Relaxed structures: La2Pd4InSi3

In La2Pd4InSi3, one Pd atom in 16 (site 3 of 3) was replaced by Pt or Au. All runs used one cell of 40 atoms, in which the atoms and the lattice relaxed.

La2Pd4InSi3 (P-4m2), relaxed in PBEsol:
{"group": "P-4m2", "cell": {"a": 4.272, "c": 10.334}, "sites": [["In", "1c", 0.5, 0.5, 0.5], ["La", "2g", 0, 0.5, 0.7564], ["Pd", "1a", 0, 0, 0], ["Pd", "1b", 0.5, 0.5, 0], ["Pd", "2g", 0, 0.5, 0.3538], ["Si", "1d", 0, 0, 0.5], ["Si", "2g", 0, 0.5, 0.1218]]}

La2Pd4InSi3 (P-4m2), relaxed in HSE06:
{"group": "P-4m2", "cell": {"a": 4.333, "c": 10.274}, "sites": [["In", "1c", 0.5, 0.5, 0.5], ["La", "2g", 0, 0.5, 0.7569], ["Pd", "1a", 0, 0, 0], ["Pd", "1b", 0.5, 0.5, 0], ["Pd", "2g", 0, 0.5, 0.3541], ["Si", "1d", 0, 0, 0.5], ["Si", "2g", 0, 0.5, 0.1188]]}

Pt substituting for Pd (site 3 of 3) in La2Pd4InSi3 (P-4m2), 1 in 16, relaxed in r2SCAN:
40
Lattice="8.6565 0 0 0 8.6414 0 4.3282 -4.3207 10.3556" pbc="T T T"
Pd 8.656 4.326 0.005
Pd 2.166 6.481 0
Pd 6.491 6.481 0
Pd 8.656 8.636 0.005
Si 2.16 0 1.247
Si 6.496 0 1.247
Si 2.16 4.32 1.247
Si 6.496 4.32 1.247
La 4.328 2.16 2.518
La 8.656 2.16 2.528
La 4.328 6.481 2.495
La 8.656 6.481 2.545
Pd 2.165 0.004 3.671
Pd 6.491 0.004 3.671
Pd 2.165 4.317 3.671
Pd 6.491 4.317 3.671
Si 4.328 0.002 5.183
Si 8.656 -0.023 5.189
In 6.491 2.16 5.185
In 10.822 2.16 5.185
Si 4.328 4.318 5.183
Si 8.656 4.344 5.189
In 2.211 6.481 5.164
In 6.446 6.481 5.164
Pd 4.328 -2.16 6.728
Pt 8.656 -2.16 6.653
Pd 4.328 2.16 6.69
Pd 8.656 2.16 6.681
La 6.5 -0.007 7.834
La 10.813 -0.007 7.834
La 6.5 4.327 7.834
La 10.813 4.327 7.834
Si 4.328 -2.16 9.137
Si 8.656 -2.16 9.06
Si 4.328 2.16 9.109
Si 8.656 2.16 9.106
Pd 8.656 -4.312 10.35
Pd 8.656 -0.009 10.35
Pd 6.506 -2.16 10.353
Pd 10.807 -2.16 10.353

Pt substituting for Pd (site 3 of 3) in La2Pd4InSi3 (P-4m2), 1 in 16, relaxed in PBEsol:
40
Lattice="8.5623 0 0 0 8.5499 0 4.2811 -4.2749 10.3086" pbc="T T T"
Pd 8.562 4.281 0.004
Pd 8.562 8.544 0.004
Si 2.137 0 1.253
Si 6.425 0 1.253
Si 2.137 4.275 1.253
Si 6.425 4.275 1.253
La 4.281 2.137 2.512
La 8.562 2.137 2.518
La 4.281 6.412 2.491
La 8.562 6.412 2.535
Pd 2.141 0.004 3.651
Pd 6.421 0.004 3.651
Pd 2.141 4.271 3.651
Pd 6.421 4.271 3.651
In 2.185 6.412 5.141
In 6.378 6.412 5.141
Si 4.281 0.003 5.158
Si 8.562 -0.016 5.161
In 6.423 2.137 5.16
In 10.702 2.137 5.16
Si 4.281 4.272 5.158
Si 8.562 4.291 5.161
Pt 8.562 -2.137 6.631
Pd 4.281 -2.137 6.696
Pd 4.281 2.137 6.658
Pd 8.562 2.137 6.656
La 6.428 -0.007 7.795
La 10.697 -0.007 7.795
La 6.428 4.282 7.795
La 10.697 4.282 7.795
Si 8.562 -2.137 9.021
Si 4.281 -2.137 9.083
Si 4.281 2.137 9.052
Si 8.562 2.137 9.054
Pd 8.562 -4.268 10.304
Pd 6.434 -2.137 10.307
Pd 10.69 -2.137 10.307
Pd 8.562 -0.007 10.304
Pd 6.422 2.137 10.307
Pd 10.702 2.137 10.307

Pt substituting for Pd (site 3 of 3) in La2Pd4InSi3 (P-4m2), 1 in 16, relaxed in HSE06:
40
Lattice="8.683 0 0 0 8.6648 0 4.3415 -4.3324 10.2517" pbc="T T T"
Pd 8.683 4.34 0.008
Pd 8.683 8.657 0.008
Si 2.164 -0.001 1.216
Si 6.519 -0.001 1.216
Si 2.164 4.333 1.216
Si 6.519 4.333 1.216
La 4.341 2.166 2.48
La 8.683 2.166 2.509
La 4.341 6.499 2.46
La 8.683 6.499 2.533
Pd 2.177 0.005 3.634
Pd 6.506 0.005 3.634
Pd 2.177 4.328 3.634
Pd 6.506 4.328 3.634
Si 4.341 0.001 5.133
Si 8.683 -0.022 5.136
In 2.18 2.166 5.134
In 6.503 2.166 5.134
Si 4.341 4.331 5.133
Si 8.683 4.355 5.136
In 2.229 6.499 5.113
In 6.454 6.499 5.113
Pt 8.683 -2.166 6.562
Pd 4.341 2.166 6.635
Pd 8.683 2.166 6.603
Pd 4.341 -2.166 6.68
La 6.525 -0.008 7.757
La 10.841 -0.008 7.757
La 6.525 4.34 7.757
La 10.841 4.34 7.757
Si 8.683 -2.166 8.969
Si 4.341 2.166 9.042
Si 8.683 2.166 9.025
Si 4.341 -2.166 9.079
Pd 8.683 -4.321 10.243
Pd 6.532 -2.166 10.249
Pd 10.833 -2.166 10.249
Pd 8.683 -0.011 10.243
Pd 6.518 2.166 10.25
Pd 10.848 2.166 10.25

Au substituting for Pd (site 3 of 3) in La2Pd4InSi3 (P-4m2), 1 in 16, relaxed in r2SCAN:
40
Lattice="8.6319 0 0 0 8.6326 0 4.3159 -4.3163 10.4416" pbc="T T T"
Pd 2.136 2.158 0.008
Pd 6.496 2.158 0.008
Pd 0 4.319 0
Pd 4.316 4.344 0.003
Pd 0 8.63 0
Pd 4.316 8.605 0.003
Si 2.159 0.001 1.261
Si 6.473 0.001 1.261
Si 2.159 4.315 1.261
Si 6.473 4.315 1.261
La 4.316 2.158 2.519
La 8.632 2.158 2.536
La 4.316 6.474 2.544
La 8.632 6.474 2.507
Pd 2.154 -0.002 3.691
Pd 6.478 -0.002 3.691
Pd 2.154 4.318 3.691
Pd 6.478 4.318 3.691
Si 4.316 0.003 5.218
Si 8.632 0.041 5.175
In 2.183 2.158 5.214
In 6.449 2.158 5.214
Si 4.316 4.314 5.218
Si 8.632 4.275 5.175
In 2.163 6.474 5.208
In 6.469 6.474 5.208
Pd 4.316 -2.158 6.735
Pd 8.632 2.158 6.713
Au 8.632 -2.158 6.831
Pd 4.316 2.158 6.773
La 6.46 0.01 7.912
La 10.804 0.01 7.912
La 6.46 4.306 7.912
La 10.804 4.306 7.912
Si 4.316 -2.158 9.165
Si 4.316 2.158 9.198
Si 8.632 2.158 9.152
Si 8.632 -2.158 9.289
Pd 6.48 2.158 10.439
Pd 10.784 2.158 10.439

Au substituting for Pd (site 3 of 3) in La2Pd4InSi3 (P-4m2), 1 in 16, relaxed in PBEsol:
40
Lattice="8.5328 0 0 0 8.5332 0 4.2664 -4.2666 10.4072" pbc="T T T"
Pd 2.113 2.133 0.008
Pd 6.419 2.133 0.008
Pd 0 4.269 0
Pd 4.266 4.291 0.003
Pd 0 8.531 0
Pd 4.266 8.509 0.003
Si 2.134 0.001 1.27
Si 6.399 0.001 1.27
Si 2.134 4.266 1.27
Si 6.399 4.266 1.27
La 4.266 2.133 2.518
La 8.533 2.133 2.526
La 4.266 6.4 2.533
La 8.533 6.4 2.504
Pd 2.131 -0.001 3.674
Pd 6.402 -0.001 3.674
Pd 2.131 4.267 3.674
Pd 6.402 4.267 3.674
Si 4.266 0 5.202
Si 8.533 0.04 5.158
In 2.153 2.133 5.198
In 6.38 2.133 5.198
Si 8.533 4.226 5.158
Si 4.266 4.266 5.202
In 2.142 6.4 5.19
In 6.391 6.4 5.19
Pd 4.266 -2.133 6.723
Pd 4.266 2.133 6.748
Pd 8.533 2.133 6.703
Au 8.533 -2.133 6.803
La 6.384 0.011 7.885
La 10.682 0.011 7.885
La 6.384 4.255 7.885
La 10.682 4.255 7.885
Si 4.266 -2.133 9.126
Si 8.533 2.133 9.113
Si 8.533 -2.133 9.241
Si 4.266 2.133 9.152
Pd 6.404 2.133 10.404
Pd 10.661 2.133 10.404

Au substituting for Pd (site 3 of 3) in La2Pd4InSi3 (P-4m2), 1 in 16, relaxed in HSE06:
40
Lattice="8.6846 0 0 0 8.6797 0 4.3423 -4.3399 10.2843" pbc="T T T"
Pd 2.135 2.17 0.01
Pd 6.55 2.17 0.01
Pd 4.342 4.384 0.004
Pd 4.342 8.635 0.004
Si 2.174 0.005 1.219
Si 6.51 0.005 1.219
Si 2.174 4.335 1.219
Si 6.51 4.335 1.219
La 4.342 2.17 2.474
La 8.685 2.17 2.508
La 4.342 6.51 2.517
La 8.685 6.51 2.463
Pd 2.166 -0.003 3.641
Pd 6.519 -0.003 3.641
Pd 2.166 4.343 3.641
Pd 6.519 4.343 3.641
Si 4.342 0.005 5.138
Si 8.685 0.036 5.099
In 2.205 2.17 5.133
In 6.479 2.17 5.133
Si 4.342 4.335 5.138
Si 8.685 4.304 5.099
In 6.52 6.51 5.133
In 10.849 6.51 5.133
Pd 4.342 -2.17 6.611
Pd 8.685 2.17 6.589
Au 8.685 -2.17 6.743
Pd 4.342 2.17 6.672
La 6.5 0.007 7.791
La 10.869 0.007 7.791
La 6.5 4.333 7.791
La 10.869 4.333 7.791
Si 4.342 -2.17 9.039
Si 8.685 2.17 9.024
Si 4.342 2.17 9.082
Si 8.685 -2.17 9.198
Pd 4.342 0.009 10.283
Pd 6.514 2.17 10.281
Pd 10.855 2.17 10.281
Pd 4.342 4.331 10.283
